Relaxed structures: Ru3Ir

In Ru3Ir, every Ir atom was replaced by Co or Pt. Each began in the structure of Ru3Ir, and the atoms and the lattice relaxed within its symmetry.

Ru3Ir (Pmm2), relaxed in LDA (VASP):
{"group": "Pmm2", "cell": {"a": 2.687, "b": 4.249, "c": 4.656}, "sites": [["Ir", "1d", 0.5, 0.5, 0.8337], ["Ru", "1a", 0, 0, 0.6638], ["Ru", "1b", 0, 0.5, 0.3336], ["Ru", "1c", 0.5, 0, 0.1689]]}

Ru3Ir (Pmm2), relaxed in LAK (VASP):
{"group": "Pmm2", "cell": {"a": 2.746, "b": 4.336, "c": 4.762}, "sites": [["Ir", "1d", 0.5, 0.5, 0.8334], ["Ru", "1a", 0, 0, 0.665], ["Ru", "1b", 0, 0.5, 0.3341], ["Ru", "1c", 0.5, 0, 0.1676]]}

Ru3Ir (Pmm2), relaxed in vdW-DF2 (SIESTA):
{"group": "Pmm2", "cell": {"a": 2.808, "b": 4.43, "c": 4.863}, "sites": [["Ir", "1d", 0.5, 0.5, 0.8336], ["Ru", "1a", 0, 0, 0.6642], ["Ru", "1b", 0, 0.5, 0.3334], ["Ru", "1c", 0.5, 0, 0.1688]]}

Ru3Co (Pmm2), spin-polarized, relaxed in LDA (VASP):
{"group": "Pmm2", "cell": {"a": 2.638, "b": 4.119, "c": 4.531}, "sites": [["Co", "1d", 0.5, 0.5, 0.8313], ["Ru", "1a", 0, 0, 0.6764], ["Ru", "1b", 0, 0.5, 0.3363], ["Ru", "1c", 0.5, 0, 0.156]]}

Ru3Co (Pmm2), spin-polarized, relaxed in LAK (VASP) (doubtful):
{"group": "Pmm2", "cell": {"a": 2.712, "b": 4.254, "c": 4.709}, "sites": [["Co", "1d", 0.5, 0.5, 0.836], ["Ru", "1a", 0, 0, 0.6717], ["Ru", "1b", 0, 0.5, 0.3385], ["Ru", "1c", 0.5, 0, 0.1538]]}

Ru3Co (Pmm2), spin-polarized, relaxed in vdW-DF2 (SIESTA):
{"group": "Pmm2", "cell": {"a": 2.772, "b": 4.31, "c": 4.748}, "sites": [["Co", "1d", 0.5, 0.5, 0.8319], ["Ru", "1a", 0, 0, 0.6764], ["Ru", "1b", 0, 0.5, 0.3344], ["Ru", "1c", 0.5, 0, 0.1572]]}

Ru3Pt (Pmm2), relaxed in PBEsol (GPAW):
{"group": "Pmm2", "cell": {"a": 2.719, "b": 4.301, "c": 4.698}, "sites": [["Pt", "1d", 0.5, 0.5, 0.8358], ["Ru", "1a", 0, 0, 0.6601], ["Ru", "1b", 0, 0.5, 0.3337], ["Ru", "1c", 0.5, 0, 0.1703]]}

Ru3Pt (Pmm2), relaxed in LDA (VASP):
{"group": "Pmm2", "cell": {"a": 2.704, "b": 4.274, "c": 4.674}, "sites": [["Pt", "1d", 0.5, 0.5, 0.836], ["Ru", "1a", 0, 0, 0.6594], ["Ru", "1b", 0, 0.5, 0.3337], ["Ru", "1c", 0.5, 0, 0.1709]]}

Ru3Pt (Pmm2), relaxed in LAK (VASP):
{"group": "Pmm2", "cell": {"a": 2.773, "b": 4.37, "c": 4.789}, "sites": [["Pt", "1d", 0.5, 0.5, 0.8359], ["Ru", "1a", 0, 0, 0.6597], ["Ru", "1b", 0, 0.5, 0.3342], ["Ru", "1c", 0.5, 0, 0.1703]]}

Ru3Pt (Pmm2), relaxed in vdW-DF2 (SIESTA):
{"group": "Pmm2", "cell": {"a": 2.838, "b": 4.466, "c": 4.901}, "sites": [["Pt", "1d", 0.5, 0.5, 0.8364], ["Ru", "1a", 0, 0, 0.6579], ["Ru", "1b", 0, 0.5, 0.3337], ["Ru", "1c", 0.5, 0, 0.1719]]}

Ru3Co (Pmm2), held on the lattice of Ru3Ir, spin-polarized, relaxed in PBEsol (GPAW):
{"group": "Pmm2", "cell": {"a": 2.7, "b": 4.272, "c": 4.678}, "sites": [["Co", "1d", 0.5, 0.5, 0.8321], ["Ru", "1a", 0, 0, 0.6758], ["Ru", "1b", 0, 0.5, 0.3352], ["Ru", "1c", 0.5, 0, 0.1569]]}

Ru3Co (Pmm2), held on the lattice of Ru3Ir, spin-polarized, relaxed in LDA (VASP):
{"group": "Pmm2", "cell": {"a": 2.687, "b": 4.249, "c": 4.656}, "sites": [["Co", "1d", 0.5, 0.5, 0.8315], ["Ru", "1a", 0, 0, 0.6768], ["Ru", "1b", 0, 0.5, 0.3366], ["Ru", "1c", 0.5, 0, 0.155]]}

Ru3Co (Pmm2), held on the lattice of Ru3Ir, spin-polarized, relaxed in vdW-DF2 (SIESTA):
{"group": "Pmm2", "cell": {"a": 2.808, "b": 4.43, "c": 4.863}, "sites": [["Co", "1d", 0.5, 0.5, 0.8335], ["Ru", "1a", 0, 0, 0.6755], ["Ru", "1b", 0, 0.5, 0.3344], ["Ru", "1c", 0.5, 0, 0.1565]]}
